Relaxed structures: In2Al3P5

In In2Al3P5, one In atom in 6 was replaced by Ge, Cd or Sn. All runs used one cell of 30 atoms, in which the atoms and the lattice relaxed.

In2Al3P5 (C2), relaxed in r2SCAN:
{"group": "C2", "cell": {"a": 12.587, "b": 5.646, "c": 8.902, "beta": 134.86}, "sites": [["Al", "2a", 0, 0.0015, 0], ["Al", "4c", 0.1042, 0.4999, 0.8067], ["In", "4c", 0.2005, 0, 0.6043], ["P", "2b", 0, 0.7165, 0.5], ["P", "4c", 0.0843, 0.25, 0.2808], ["P", "4c", 0.1933, 0.7661, 0.0833]]}

In2Al3P5 (C2), relaxed in r2SCAN+D3(BJ):
{"group": "C2", "cell": {"a": 12.533, "b": 5.622, "c": 8.864, "beta": 134.86}, "sites": [["Al", "2a", 0, 0.0014, 0], ["Al", "4c", 0.1042, 0.4999, 0.8067], ["In", "4c", 0.2004, 0.0001, 0.6044], ["P", "2b", 0, 0.7163, 0.5], ["P", "4c", 0.0843, 0.25, 0.2808], ["P", "4c", 0.1933, 0.7662, 0.0832]]}

Ge substituting for In in In2Al3P5 (C2), 1 in 6, spin-polarized, relaxed in r2SCAN:
30
Lattice="-6.3081 -0.0031 6.2665 6.307 0.005 6.2655 0.0049 8.4421 6.2673" pbc="T T T"
Al -0.009 0.001 0.015
P 0.536 1.32 1.926
P -0.519 4.12 4.37
P 1.802 1.364 5.647
Al 0.009 2.791 6.279
P -1.781 1.403 6.944
In -3.809 2.812 7.543
In 2.497 5.634 7.543
P 0.513 4.149 8.16
Al -1.213 0.002 8.768
Al 5.083 2.811 8.778
Al -1.235 5.644 8.785
P 3.128 1.563 9.311
P -3.155 4.403 9.414
P 3.169 7.23 9.401
Al 1.215 2.807 9.988
Al -5.09 5.631 10.008
Al 1.24 8.437 10.046
P -0.525 1.318 10.627
P -0.52 6.95 10.631
In -2.51 8.433 11.224
In -2.489 2.803 11.286
In 3.82 5.636 11.27
P 1.781 4.213 11.814
P -4.55 7.037 11.832
Al 0.02 5.628 12.528
P -1.756 4.242 13.244
P 4.497 7.09 13.251
Ge 2.501 8.434 13.809
P 0.562 6.979 14.417

Ge substituting for In in In2Al3P5 (C2), 1 in 6, spin-polarized, relaxed in PBEsol:
30
Lattice="-6.2913 0.0012 6.2539 6.2825 0.0006 6.2451 -0.0049 8.4037 6.2507" pbc="T T T"
Al -0.015 0.002 0.019
P 0.535 1.315 1.923
P -0.526 4.102 4.356
P 1.794 1.356 5.639
Al 0.001 2.779 6.262
P -1.789 1.399 6.919
In -3.804 2.8 7.527
In 2.48 5.605 7.523
P 0.503 4.133 8.137
Al -1.209 0.007 8.738
Al 5.056 2.79 8.748
Al -1.243 5.617 8.764
P 3.102 1.541 9.277
P -3.154 4.374 9.398
P 3.154 7.191 9.373
Al 1.198 2.791 9.96
Al -5.08 5.608 9.985
Al 1.227 8.396 10.02
P -0.536 1.311 10.602
P -0.533 6.922 10.604
In 3.799 5.607 11.235
In -2.519 8.391 11.192
In -2.486 2.79 11.265
P 1.772 4.19 11.782
P -4.552 7.007 11.81
Al 0.018 5.606 12.492
P -1.759 4.232 13.212
P 4.447 7.06 13.218
Ge 2.48 8.396 13.767
P 0.576 6.966 14.371

Ge substituting for In in In2Al3P5 (C2), 1 in 6, spin-polarized, relaxed in r2SCAN+D3(BJ):
30
Lattice="-6.2798 -0.0037 6.2382 6.2784 0.0058 6.2369 0.0057 8.4049 6.2389" pbc="T T T"
Al -0.011 0.003 0.016
P 0.534 1.314 1.919
P -0.516 4.101 4.351
P 1.795 1.356 5.624
Al 0.009 2.778 6.25
P -1.773 1.397 6.911
In -3.792 2.798 7.51
In 2.486 5.609 7.509
P 0.51 4.131 8.123
Al -1.206 0.002 8.727
Al 5.06 2.799 8.738
Al -1.23 5.619 8.744
P 3.113 1.557 9.265
P -3.141 4.384 9.373
P 3.157 7.199 9.358
Al 1.21 2.795 9.942
Al -5.067 5.605 9.963
Al 1.236 8.4 10.002
P -0.522 1.311 10.579
P -0.517 6.919 10.582
In -2.478 2.789 11.235
In 3.804 5.611 11.219
In -2.499 8.396 11.171
P 1.774 4.194 11.759
P -4.531 7.007 11.778
Al 0.022 5.604 12.47
P -1.746 4.224 13.184
P 4.472 7.063 13.192
Ge 2.49 8.397 13.747
P 0.565 6.949 14.35

Cd substituting for In in In2Al3P5 (C2), 1 in 6, relaxed in r2SCAN:
30
Lattice="-6.3129 0.0008 6.2659 6.3467 0.0041 6.2997 0.0191 8.4534 6.2861" pbc="T T T"
P 0.529 1.324 1.9
Al 1.226 0.014 3.768
P -0.511 4.155 4.38
In -2.486 0.016 4.979
P 1.775 1.413 5.582
Al 0.021 2.811 6.283
Al 0.017 8.427 6.286
P -1.757 1.411 6.988
P -1.748 7.047 6.994
In -3.805 2.816 7.55
In 2.529 5.637 7.568
P 0.56 4.134 8.197
Al 5.123 2.827 8.832
Al -1.192 5.638 8.794
P 3.202 1.613 9.43
P -3.132 4.413 9.416
P 3.18 7.238 9.439
Al 1.27 2.808 10.047
Al -5.071 5.649 10.015
P -0.498 1.318 10.658
P -0.5 6.955 10.66
In -2.493 2.792 11.286
In 3.856 5.655 11.319
P -4.5 7.052 11.844
P 1.81 4.238 11.87
Al 0.027 5.635 12.58
P -1.75 4.221 13.256
Cd 2.542 8.443 13.862
P 0.557 6.954 14.47
Al -1.177 8.438 15.09

Cd substituting for In in In2Al3P5 (C2), 1 in 6, relaxed in PBEsol:
30
Lattice="-6.2924 0.0014 6.2574 6.3192 0.0018 6.2841 0.0136 8.4175 6.2729" pbc="T T T"
P 0.528 1.319 1.894
Al 1.22 0.017 3.762
P -0.517 4.137 4.372
In -2.478 0.019 4.971
P 1.774 1.396 5.583
Al 0.02 2.798 6.268
Al 0.009 8.391 6.272
P -1.759 1.405 6.974
In -3.795 2.806 7.538
In 2.514 5.612 7.552
P 0.556 4.116 8.18
Al 5.096 2.811 8.811
Al -1.194 5.616 8.774
P 3.18 1.588 9.401
P -3.126 4.389 9.4
P 3.161 7.201 9.419
Al 1.261 2.794 10.028
Al -5.06 5.626 9.998
P -0.506 1.314 10.639
P -0.509 6.927 10.639
In -2.492 2.78 11.264
In 3.837 5.631 11.294
P 1.801 4.22 11.848
P -4.487 7.022 11.826
Al 0.021 5.613 12.556
P -1.755 4.202 13.229
P 4.556 7.027 13.265
Cd 2.521 8.407 13.832
P 0.558 6.932 14.44
Al -1.182 8.4 15.06

Cd substituting for In in In2Al3P5 (C2), 1 in 6, relaxed in r2SCAN+D3(BJ):
30
Lattice="-6.2853 0.0005 6.2359 6.32 0.0053 6.2706 0.0206 8.4186 6.2572" pbc="T T T"
P 0.527 1.319 1.892
Al 1.22 0.014 3.752
P -0.507 4.138 4.359
In -2.475 0.016 4.954
P 1.768 1.407 5.557
Al 0.022 2.801 6.254
Al 0.018 8.393 6.258
P -1.749 1.406 6.954
P -1.741 7.019 6.962
In -3.787 2.804 7.516
In 2.52 5.614 7.534
P 0.559 4.117 8.159
Al 5.103 2.817 8.791
Al -1.186 5.615 8.753
P 3.19 1.608 9.383
P -3.117 4.395 9.372
P 3.168 7.21 9.395
Al 1.265 2.797 10.001
Al -5.048 5.626 9.969
P -0.494 1.313 10.608
P -0.496 6.926 10.61
In -2.481 2.779 11.233
In 3.841 5.633 11.266
P 1.804 4.221 11.814
P -4.479 7.024 11.789
Al 0.029 5.612 12.521
P -1.74 4.204 13.193
Cd 2.532 8.408 13.8
P 0.558 6.927 14.402
Al -1.168 8.404 15.019

Sn substituting for In in In2Al3P5 (C2), 1 in 6, relaxed in r2SCAN:
30
Lattice="-6.3586 0 6.2743 6.3621 0.0097 6.2777 0.0082 8.4706 6.2825" pbc="T T T"
P 0.534 1.332 1.905
P -0.517 4.138 4.38
P 1.778 1.429 5.573
Al -6.329 0.003 6.263
Al -0.006 2.816 6.294
P -1.788 1.425 6.98
P -1.702 7.039 6.956
In -3.84 2.826 7.559
In 2.521 5.658 7.557
P 0.542 4.155 8.183
Al -1.259 0.012 8.805
Al 5.149 2.841 8.794
Al -1.212 5.639 8.805
P 3.198 1.644 9.423
P -3.173 4.439 9.418
P 3.171 7.264 9.425
Al 1.232 2.838 10.032
Al -5.128 5.64 10.047
Al 1.227 8.469 10.036
P -0.523 1.338 10.641
P -0.519 6.974 10.648
In -2.506 2.824 11.285
In 3.857 5.641 11.261
In -2.492 8.464 11.283
P -4.553 7.075 11.842
P 1.793 4.253 11.853
Al -0.008 5.632 12.545
P -1.785 4.252 13.258
Sn 2.529 8.429 13.852
P 0.449 6.941 14.48

Sn substituting for In in In2Al3P5 (C2), 1 in 6, relaxed in PBEsol:
30
Lattice="-6.3199 -0.0031 6.253 6.3311 0.001 6.2642 0.0083 8.4488 6.2572" pbc="T T T"
P 0.536 1.33 1.9
P -0.523 4.131 4.364
P 1.775 1.433 5.547
Al -6.3 0.003 6.247
Al -0.009 2.81 6.271
P -1.716 7.022 6.941
P -1.779 1.412 6.953
In -3.814 2.813 7.532
In 2.505 5.638 7.535
P 0.543 4.139 8.157
Al -1.238 0.007 8.775
Al 5.125 2.823 8.768
Al -1.204 5.62 8.781
P 3.183 1.611 9.397
P -3.152 4.413 9.387
P 3.163 7.233 9.392
Al 1.225 2.816 10.001
Al -5.093 5.62 10.015
Al 1.225 8.443 9.997
P -0.52 1.324 10.615
P -0.512 6.951 10.616
In -2.48 2.818 11.248
In 3.836 5.624 11.227
In -2.48 8.43 11.241
P 1.798 4.225 11.817
P -4.529 7.047 11.81
Al 0.008 5.609 12.503
P -1.771 4.237 13.219
Sn 2.516 8.418 13.79
P 0.486 6.923 14.431

Sn substituting for In in In2Al3P5 (C2), 1 in 6, relaxed in r2SCAN+D3(BJ):
30
Lattice="-6.3282 -0.0004 6.241 6.335 0.0163 6.2477 0.0145 8.4357 6.2551" pbc="T T T"
P 0.533 1.326 1.898
P -0.508 4.121 4.36
P 1.775 1.419 5.552
Al -6.301 0.006 6.23
Al 0 2.806 6.265
P -1.777 1.424 6.944
P -1.696 7.013 6.921
In -3.82 2.814 7.524
In 2.515 5.637 7.522
P 0.543 4.143 8.142
Al -1.25 0.016 8.758
Al 5.132 2.836 8.752
Al -1.205 5.618 8.763
P 3.189 1.648 9.378
P -3.155 4.421 9.373
P 3.165 7.238 9.38
Al 1.229 2.832 9.983
Al -5.099 5.618 9.999
Al 1.229 8.434 9.992
P -0.516 1.337 10.585
P -0.512 6.947 10.594
In -2.491 2.811 11.231
In 3.846 5.621 11.207
In -2.474 8.431 11.231
P 1.791 4.24 11.795
P -4.526 7.048 11.784
Al -0.002 5.612 12.48
P -1.77 4.238 13.191
Sn 2.526 8.399 13.798
P 0.456 6.916 14.405
